Relaxed structures: Ga2S3

In a sheet of Ga2S3, one Ga atom in 16 (6-fold site) was replaced by Co or Zn. All runs used one cell of 40 atoms, in which the atoms and the in-plane lattice relaxed.

A sheet of Ga2S3, relaxed in r2SCAN:
40
Lattice="5.9553 -7.2707 0 5.9553 7.2707 0 0 0 19.8971" pbc="T T F"
S 3.948 -1.818 6.546
S 9.903 -1.818 6.546
S 3.948 1.818 6.546
S 9.903 1.818 6.546
S 6.712 -3.635 7.301
S 0.757 0 7.301
S 6.712 0 7.301
S 6.712 3.635 7.301
Ga 2.98 -3.635 7.521
Ga 2.98 0 7.521
Ga 8.935 0 7.521
Ga 2.98 3.635 7.521
Ga 5.627 -5.453 8.421
Ga 5.627 -1.818 8.421
Ga 5.627 1.818 8.421
Ga 5.627 5.453 8.421
S 4.176 -3.635 9.498
S 4.176 0 9.498
S 10.132 0 9.498
S 4.176 3.635 9.498
S 7.154 -5.453 10.399
S 7.154 -1.818 10.399
S 7.154 1.818 10.399
S 7.154 5.453 10.399
Ga 8.605 -3.635 11.477
Ga 2.649 0 11.477
Ga 8.605 0 11.477
Ga 8.605 3.635 11.477
Ga 5.957 -5.453 12.376
Ga 5.957 -1.818 12.376
Ga 5.957 1.818 12.376
Ga 5.957 5.453 12.376
S 3.734 -1.818 12.596
S 9.69 -1.818 12.596
S 3.734 1.818 12.596
S 9.69 1.818 12.596
S 6.926 -3.635 13.352
S 0.97 0 13.352
S 6.926 0 13.352
S 6.926 3.635 13.352

A sheet of Ga2S3, relaxed in PBEsol:
40
Lattice="5.9232 -7.2304 0 5.9233 7.2304 0 0 0 19.8971" pbc="T T F"
S 3.937 -1.808 6.558
S 9.861 -1.808 6.558
S 3.937 1.808 6.558
S 9.861 1.808 6.558
S 6.663 -3.615 7.29
S 0.74 0 7.29
S 6.663 0 7.29
S 6.663 3.615 7.29
Ga 8.883 -3.615 7.547
Ga 2.959 0 7.547
Ga 8.883 0 7.547
Ga 8.883 3.615 7.547
Ga 5.59 -5.423 8.426
Ga 5.59 -1.808 8.426
Ga 5.59 1.808 8.426
Ga 5.59 5.423 8.426
S 4.167 -3.615 9.517
S 4.167 0 9.517
S 10.09 0 9.517
S 4.167 3.615 9.517
S 7.128 -5.423 10.38
S 7.128 -1.808 10.38
S 7.128 1.808 10.38
S 7.128 5.423 10.38
Ga 8.552 -3.615 11.471
Ga 2.628 0 11.471
Ga 8.552 0 11.471
Ga 8.552 3.615 11.471
Ga 5.921 -5.423 12.35
Ga 5.921 -1.808 12.35
Ga 5.921 1.808 12.35
Ga 5.921 5.423 12.35
S 3.702 -1.808 12.607
S 9.625 -1.808 12.607
S 3.702 1.808 12.607
S 9.625 1.808 12.607
S 6.899 -3.615 13.339
S 0.976 0 13.339
S 6.899 0 13.339
S 6.899 3.615 13.339

A sheet of Ga2S3, relaxed in r2SCAN+rVV10:
40
Lattice="5.9371 -7.2427 0 5.9371 7.2427 0 0 0 19.8971" pbc="T T F"
S 3.936 -1.811 6.556
S 9.873 -1.811 6.556
S 3.936 1.811 6.556
S 9.873 1.811 6.556
S 6.689 -3.621 7.299
S 0.752 0 7.299
S 6.689 0 7.299
S 6.689 3.621 7.299
Ga 2.969 -3.621 7.538
Ga 2.969 0 7.538
Ga 8.906 0 7.538
Ga 2.969 3.621 7.538
Ga 5.61 -5.432 8.424
Ga 5.61 -1.811 8.424
Ga 5.61 1.811 8.424
Ga 5.61 5.432 8.424
S 4.168 -3.621 9.511
S 4.168 0 9.511
S 10.105 0 9.511
S 4.168 3.621 9.511
S 7.136 -5.432 10.386
S 7.136 -1.811 10.386
S 7.136 1.811 10.386
S 7.136 5.432 10.386
Ga 8.578 -3.621 11.473
Ga 2.641 0 11.473
Ga 8.578 0 11.473
Ga 8.578 3.621 11.473
Ga 5.937 -5.432 12.359
Ga 5.937 -1.811 12.359
Ga 5.937 1.811 12.359
Ga 5.937 5.432 12.359
S 3.72 -1.811 12.598
S 9.657 -1.811 12.598
S 3.72 1.811 12.598
S 9.657 1.811 12.598
S 6.905 -3.621 13.341
S 0.967 0 13.341
S 6.905 0 13.341
S 6.905 3.621 13.341

A sheet of Ga2S3, relaxed in HISS:
40
Lattice="5.9132 -7.2441 0 5.9132 7.2441 0 0 0 19.8971" pbc="T T F"
S 3.93 -1.811 6.577
S 9.844 -1.811 6.577
S 3.93 1.811 6.577
S 9.844 1.811 6.577
S 6.66 -3.622 7.344
S 0.747 0 7.344
S 6.66 0 7.344
S 6.66 3.622 7.344
Ga 2.959 -3.622 7.519
Ga 2.959 0 7.519
Ga 8.872 0 7.519
Ga 2.959 3.622 7.519
Ga 5.59 -5.433 8.441
Ga 5.59 -1.811 8.441
Ga 5.59 1.811 8.441
Ga 5.59 5.433 8.441
S 4.137 -3.622 9.49
S 4.137 0 9.49
S 10.05 0 9.49
S 4.137 3.622 9.49
S 7.093 -5.433 10.407
S 7.093 -1.811 10.407
S 7.093 1.811 10.407
S 7.093 5.433 10.407
Ga 8.547 -3.622 11.456
Ga 2.634 0 11.456
Ga 8.547 0 11.456
Ga 8.547 3.622 11.456
Ga 5.916 -5.433 12.378
Ga 5.916 -1.811 12.378
Ga 5.916 1.811 12.378
Ga 5.916 5.433 12.378
S 3.704 -1.811 12.553
S 9.617 -1.811 12.553
S 3.704 1.811 12.553
S 9.617 1.811 12.553
S 6.887 -3.622 13.32
S 0.974 0 13.32
S 6.887 0 13.32
S 6.887 3.622 13.32

A sheet of Ga2S3, relaxed in HSE06:
40
Lattice="5.9507 -7.2782 0 5.9507 7.2782 0 0 0 19.8971" pbc="T T F"
S 3.954 -1.82 6.547
S 9.905 -1.82 6.547
S 3.954 1.82 6.547
S 9.905 1.82 6.547
S 6.701 -3.639 7.312
S 0.75 0 7.312
S 6.701 0 7.312
S 6.701 3.639 7.312
Ga 2.978 -3.639 7.512
Ga 2.978 0 7.512
Ga 8.929 0 7.512
Ga 2.978 3.639 7.512
Ga 5.618 -5.459 8.424
Ga 5.618 -1.82 8.424
Ga 5.618 1.82 8.424
Ga 5.618 5.459 8.424
S 4.174 -3.639 9.491
S 4.174 0 9.491
S 10.125 0 9.491
S 4.174 3.639 9.491
S 7.149 -5.459 10.406
S 7.149 -1.82 10.406
S 7.149 1.82 10.406
S 7.149 5.459 10.406
Ga 8.593 -3.639 11.473
Ga 2.642 0 11.473
Ga 8.593 0 11.473
Ga 8.593 3.639 11.473
Ga 5.953 -5.459 12.385
Ga 5.953 -1.82 12.385
Ga 5.953 1.82 12.385
Ga 5.954 5.459 12.385
S 3.726 -1.82 12.585
S 9.676 -1.82 12.585
S 3.726 1.82 12.585
S 9.676 1.82 12.585
S 6.929 -3.639 13.35
S 0.979 0 13.35
S 6.929 0 13.35
S 6.929 3.639 13.35

Co substituting for Ga (6-fold site) in a sheet of Ga2S3, 1 in 16, relaxed in r2SCAN:
40
Lattice="5.9277 -7.2306 0 5.9277 7.2306 0 0 0 19.8971" pbc="T T F"
S 3.882 -1.82 6.539
S 9.809 -1.795 6.539
S 9.842 1.808 6.533
S 4.069 1.808 6.703
S 6.688 -3.61 7.277
S 0.761 -0.006 7.277
S 6.616 0.131 7.408
S 6.616 3.484 7.408
Ga 8.849 0.019 7.533
Ga 8.849 3.597 7.533
Ga 2.975 -0.003 7.552
Ga 2.975 3.618 7.552
Ga 5.59 -5.423 8.387
Ga 5.604 -1.784 8.396
Ga 5.604 5.399 8.396
Co 5.516 1.808 8.545
S 4.173 -3.601 9.482
S 10.101 -0.014 9.482
S 4.238 0.081 9.487
S 4.238 3.534 9.487
S 7.039 1.808 10.326
S 7.141 -5.423 10.39
S 7.156 -1.836 10.383
S 7.156 5.452 10.383
Ga 8.546 -0.018 11.422
Ga 8.546 3.634 11.422
Ga 8.58 -3.642 11.491
Ga 2.652 0.027 11.491
Ga 5.935 1.808 12.345
Ga 5.919 -5.423 12.354
Ga 5.948 -1.812 12.363
Ga 5.948 5.428 12.363
S 9.618 1.808 12.531
S 3.729 -1.802 12.57
S 9.657 -1.813 12.57
S 3.723 1.808 12.644
S 6.911 0.002 13.33
S 6.911 3.613 13.33
S 6.884 -3.625 13.359
S 0.957 0.01 13.359

Co substituting for Ga (6-fold site) in a sheet of Ga2S3, 1 in 16, relaxed in PBEsol:
40
Lattice="5.8929 -7.1934 0 5.8929 7.1934 0 0 0 19.8971" pbc="T T F"
S 9.783 1.798 6.547
S 3.849 -1.813 6.558
S 9.741 -1.784 6.558
S 4.075 1.798 6.768
S 6.627 -3.589 7.254
S 0.735 -0.008 7.254
S 6.547 0.162 7.429
S 6.547 3.435 7.429
Ga 8.834 -3.59 7.594
Ga 2.941 -0.006 7.594
Ga 8.783 0.024 7.57
Ga 8.783 3.573 7.57
Ga 5.553 -5.395 8.388
Ga 5.559 -1.778 8.402
Ga 5.559 5.375 8.402
Co 5.481 1.798 8.58
S 4.169 -3.584 9.502
S 10.062 -0.013 9.502
S 4.24 0.099 9.508
S 4.24 3.498 9.508
S 6.997 1.798 10.3
S 7.118 -5.395 10.355
S 7.136 -1.834 10.35
S 7.136 5.431 10.35
Ga 8.489 -0.019 11.406
Ga 8.489 3.616 11.406
Ga 8.539 -3.628 11.477
Ga 2.646 0.032 11.477
Ga 5.881 -5.395 12.309
Ga 5.915 -1.808 12.324
Ga 5.901 1.798 12.324
Ga 5.915 5.404 12.324
S 9.547 1.798 12.53
S 3.7 -1.795 12.571
S 9.593 -1.801 12.571
S 3.694 1.798 12.661
S 6.859 -3.611 13.334
S 0.966 0.014 13.334
S 6.887 -0.004 13.312
S 6.887 3.6 13.312

Co substituting for Ga (6-fold site) in a sheet of Ga2S3, 1 in 16, relaxed in r2SCAN+rVV10:
40
Lattice="5.9094 -7.2041 0 5.9094 7.2041 0 0 0 19.8971" pbc="T T F"
S 9.811 1.801 6.542
S 3.869 -1.813 6.55
S 9.778 -1.789 6.55
S 4.054 1.801 6.715
S 6.664 -3.596 7.274
S 0.755 -0.006 7.274
S 6.592 0.133 7.41
S 6.592 3.469 7.41
Ga 8.82 0.019 7.549
Ga 8.82 3.583 7.549
Ga 2.963 -0.004 7.57
Ga 2.963 3.606 7.57
Ga 5.573 -5.403 8.392
Ga 5.586 -1.779 8.401
Ga 5.586 5.381 8.401
Co 5.498 1.801 8.552
S 4.165 -3.589 9.493
S 10.075 -0.013 9.493
S 4.229 0.079 9.5
S 4.229 3.523 9.5
S 7.022 1.801 10.318
S 7.124 -5.403 10.375
S 7.138 -1.83 10.37
S 7.138 5.432 10.37
Ga 8.519 -0.017 11.419
Ga 8.519 3.619 11.419
Ga 8.556 -3.628 11.484
Ga 2.647 0.026 11.484
Ga 5.899 -5.403 12.335
Ga 5.927 -1.807 12.345
Ga 5.916 1.801 12.333
Ga 5.927 5.409 12.345
S 9.587 1.801 12.533
S 3.715 -1.797 12.57
S 9.624 -1.805 12.57
S 3.71 1.801 12.643
S 6.864 -3.612 13.347
S 0.955 0.01 13.347
S 6.889 0 13.321
S 6.889 3.602 13.321

Co substituting for Ga (6-fold site) in a sheet of Ga2S3, 1 in 16, relaxed in HISS:
40
Lattice="5.8861 -7.2021 0 5.8861 7.2021 0 0 0 19.8971" pbc="T T F"
S 3.875 -1.814 6.568
S 9.761 -1.787 6.568
S 9.79 1.801 6.56
S 4.05 1.801 6.716
S 6.644 -3.597 7.326
S 0.758 -0.004 7.326
S 6.573 0.12 7.437
S 6.573 3.481 7.437
Ga 2.963 -0.002 7.544
Ga 8.792 0.02 7.525
Ga 2.963 3.603 7.544
Ga 8.792 3.581 7.525
Ga 5.553 -5.402 8.413
Ga 5.572 -1.775 8.415
Ga 5.572 5.376 8.415
Co 5.473 1.801 8.551
S 4.133 -3.588 9.471
S 10.019 -0.013 9.471
S 4.194 0.073 9.479
S 4.194 3.528 9.479
S 6.987 1.801 10.343
S 7.08 -5.402 10.405
S 7.091 -1.824 10.395
S 7.091 5.425 10.395
Ga 8.485 -0.015 11.405
Ga 8.485 3.616 11.405
Ga 8.517 -3.627 11.473
Ga 2.631 0.026 11.473
Ga 5.894 1.801 12.349
Ga 5.875 -5.402 12.364
Ga 5.901 -1.803 12.369
Ga 5.901 5.404 12.369
S 3.694 -1.796 12.528
S 9.58 -1.805 12.528
S 9.546 1.801 12.494
S 3.69 1.801 12.6
S 6.843 -3.608 13.333
S 0.956 0.007 13.333
S 6.869 0.002 13.305
S 6.869 3.599 13.305

Co substituting for Ga (6-fold site) in a sheet of Ga2S3, 1 in 16, relaxed in HSE06:
40
Lattice="5.9219 -7.2372 0 5.9219 7.2372 0 0 0 19.8971" pbc="T T F"
S 3.893 -1.822 6.542
S 9.815 -1.796 6.542
S 9.845 1.809 6.533
S 4.082 1.809 6.703
S 6.681 -3.614 7.291
S 0.759 -0.005 7.291
S 6.607 0.129 7.413
S 6.607 3.489 7.413
Ga 2.979 -0.001 7.543
Ga 8.843 0.02 7.523
Ga 2.979 3.62 7.543
Ga 8.843 3.599 7.523
Ga 5.581 -5.428 8.393
Ga 5.596 -1.783 8.398
Ga 5.596 5.402 8.398
Co 5.509 1.809 8.544
S 4.169 -3.605 9.474
S 10.091 -0.013 9.474
S 4.234 0.079 9.482
S 4.234 3.539 9.482
S 7.034 1.809 10.333
S 7.134 -5.428 10.399
S 7.145 -1.836 10.39
S 7.145 5.454 10.39
Ga 8.53 -0.016 11.418
Ga 8.53 3.635 11.418
Ga 8.564 -3.645 11.489
Ga 2.642 0.027 11.489
Ga 5.91 -5.428 12.365
Ga 5.938 -1.812 12.371
Ga 5.928 1.809 12.351
Ga 5.938 5.431 12.371
S 9.6 1.809 12.522
S 3.715 -1.804 12.56
S 9.637 -1.814 12.56
S 3.711 1.809 12.635
S 6.911 0.003 13.328
S 6.911 3.616 13.328
S 6.883 -3.627 13.359
S 0.961 0.008 13.359

Zn substituting for Ga (6-fold site) in a sheet of Ga2S3, 1 in 16, spin-polarized, relaxed in r2SCAN:
40
Lattice="5.9792 -7.2297 0 5.9792 7.2297 0 0 0 19.8971" pbc="T T F"
S 3.887 1.807 6.444
S 3.973 -1.802 6.554
S 9.952 -1.813 6.554
S 9.935 1.807 6.564
S 6.733 -3.617 7.298
S 0.754 0.002 7.298
S 6.748 -0.019 7.267
S 6.748 3.634 7.267
Ga 2.988 0.029 7.495
Ga 8.956 -0.012 7.532
Ga 2.988 3.586 7.495
Ga 8.956 3.627 7.532
Zn 5.647 1.807 8.337
Ga 5.643 -5.422 8.414
Ga 5.679 -1.793 8.392
Ga 5.679 5.408 8.392
S 4.175 -3.613 9.514
S 4.155 -0.001 9.496
S 10.154 -0.002 9.514
S 4.155 3.616 9.496
S 7.159 -5.422 10.399
S 7.161 -1.791 10.396
S 7.238 1.807 10.444
S 7.161 5.406 10.396
Ga 8.654 -3.609 11.47
Ga 2.675 -0.006 11.47
Ga 8.645 0.049 11.521
Ga 8.645 3.566 11.521
Ga 6.001 -5.422 12.393
Ga 5.979 -1.808 12.376
Ga 5.992 1.807 12.386
Ga 5.979 5.423 12.376
S 3.753 -1.82 12.599
S 9.732 -1.795 12.599
S 3.762 1.807 12.592
S 9.769 1.807 12.681
S 6.983 -3.606 13.351
S 1.004 -0.008 13.351
S 6.946 -0.008 13.384
S 6.946 3.623 13.384

Zn substituting for Ga (6-fold site) in a sheet of Ga2S3, 1 in 16, spin-polarized, relaxed in PBEsol:
40
Lattice="5.9465 -7.1797 0 5.9465 7.1797 0 0 0 19.8971" pbc="T T F"
S 3.885 1.795 6.468
S 3.961 -1.79 6.566
S 9.908 -1.8 6.566
S 9.891 1.795 6.576
S 6.685 -3.587 7.289
S 0.739 -0.003 7.289
S 6.695 -0.015 7.26
S 6.695 3.605 7.26
Ga 2.968 0.027 7.528
Ga 2.968 3.563 7.528
Ga 8.898 -0.012 7.56
Ga 8.898 3.602 7.56
Ga 5.604 -5.385 8.421
Ga 5.63 -1.776 8.412
Zn 5.608 1.795 8.356
Ga 5.63 5.366 8.412
S 4.164 -3.587 9.534
S 4.153 0.004 9.517
S 10.11 -0.003 9.534
S 4.153 3.586 9.517
S 7.132 -5.385 10.374
S 7.137 -1.779 10.377
S 7.196 1.795 10.403
S 7.137 5.369 10.377
Ga 8.607 -3.58 11.46
Ga 2.66 -0.01 11.46
Ga 8.591 0.045 11.505
Ga 8.591 3.545 11.505
Ga 5.944 -1.795 12.35
Ga 5.953 1.795 12.347
Ga 5.944 5.384 12.35
Ga 5.962 -5.385 12.362
S 3.722 -1.808 12.614
S 9.669 -1.782 12.614
S 3.728 1.795 12.604
S 9.701 1.795 12.684
S 6.958 -3.583 13.336
S 1.012 -0.007 13.336
S 6.922 -0.003 13.365
S 6.922 3.593 13.365

Zn substituting for Ga (6-fold site) in a sheet of Ga2S3, 1 in 16, spin-polarized, relaxed in r2SCAN+rVV10:
40
Lattice="5.9617 -7.2013 0 5.9617 7.2013 0 0 0 19.8971" pbc="T T F"
S 3.881 1.8 6.458
S 3.964 -1.794 6.566
S 9.926 -1.807 6.566
S 9.909 1.8 6.576
S 6.715 -3.603 7.296
S 0.753 0.002 7.296
S 6.729 -0.017 7.264
S 6.729 3.617 7.264
Ga 2.981 0.03 7.514
Ga 8.928 -0.013 7.55
Ga 2.981 3.571 7.514
Ga 8.928 3.614 7.55
Ga 5.629 -5.401 8.416
Ga 5.665 -1.784 8.391
Zn 5.639 1.8 8.353
Ga 5.665 5.384 8.391
S 4.167 -3.598 9.527
S 4.148 0.001 9.511
S 10.129 -0.003 9.527
S 4.148 3.6 9.511
S 7.141 -5.401 10.387
S 7.143 -1.784 10.385
S 7.213 1.8 10.426
S 7.143 5.384 10.385
Ga 8.628 -3.594 11.468
Ga 2.666 -0.007 11.468
Ga 8.617 0.046 11.512
Ga 8.617 3.555 11.512
Ga 5.976 -5.401 12.374
Ga 5.957 -1.8 12.359
Ga 5.969 1.8 12.366
Ga 5.957 5.401 12.359
S 3.738 -1.813 12.603
S 9.7 -1.788 12.603
S 3.746 1.8 12.596
S 9.733 1.8 12.678
S 6.959 -3.593 13.339
S 0.997 -0.008 13.339
S 6.924 -0.006 13.37
S 6.924 3.607 13.37
